Computed properties of MgTi2C (P63/mmc)

The starting structure is a calculated one, made by putting other elements into a structure from the Materials Project or the Crystallography Open Database and relaxing it with the learned potential PET-OMat.

The geometry is from r2SCAN (our DFT code, 500 eV cutoff) under symmetry constraints. Values from PBEsol (our DFT code) follow a separate relaxation.

Computing times, on virtual CPUs of a shared AMD EPYC server
Method | k-points | One run
r2SCAN (our DFT code) | 13×13×3 | 47 s on 1 CPU
PBEsol (our DFT code) | 13×13×3 | 22 s on 1 CPU
r2SCAN-L (VASP) | 13×13×3 | not given
revTPSS (VASP) | 13×13×3 | not given
sX-LDA (VASP) | 10×10×2 | not given
HSE06 (our DFT code) | 11×11×3 | 32 s on 6 CPUs
One run is the wall time to compute the 8-atom cell from scratch, at fixed geometry with those k-points, plus any analysis of its bands, orbitals and charges, which differs between methods. sX-LDA (VASP) takes its exact exchange from every second k-point along each axis.

The formation energy's elemental references include diamond-cubic C. The resistivity is only the part that phonons cause in a perfect, ordered crystal, by the Boltzmann equation with harmonic phonons and no thermal expansion. In tests, half of 74 compounds measured 1.1 to 2 times r2SCAN's value, or 1.2 to 2.1 times PBEsol's, in part from their defects. A quarter measured more, carbides often several times as much, and a few about a third less than was computed. The mean over directions is the inverse of the mean conductivity, and is near a polycrystal's value.

data_MgTi2C
_symmetry_space_group_name_H-M 'P63/mmc'
_symmetry_Int_Tables_number 194
_cell_length_a 3.092
_cell_length_b 3.092
_cell_length_c 14.936
_cell_angle_alpha 90
_cell_angle_beta 90
_cell_angle_gamma 120
loop_
_atom_site_label
_atom_site_fract_x
_atom_site_fract_y
_atom_site_fract_z
C1 0 0 0
Mg1 0.3333 0.6667 0.25
Ti1 0.6667 0.3333 0.0752

At 0 K, r2SCAN finds no imaginary vibration in a supercell of 400 atoms.

Method | Formation energy (eV/atom) | Volume per atom (Å³) | Resistivity from phonons at 300 K (mean over directions), in μΩ cm | Bulk modulus (GPa)
r2SCAN | −0.570 | 15.46 | 20.1 | n/a
PBEsol | −0.513 | 15.15 | 25.7 | 102

It has no band gap in r2SCAN, and the states at the Fermi level are mainly Ti d. It has none in sX-LDA or HSE06 either.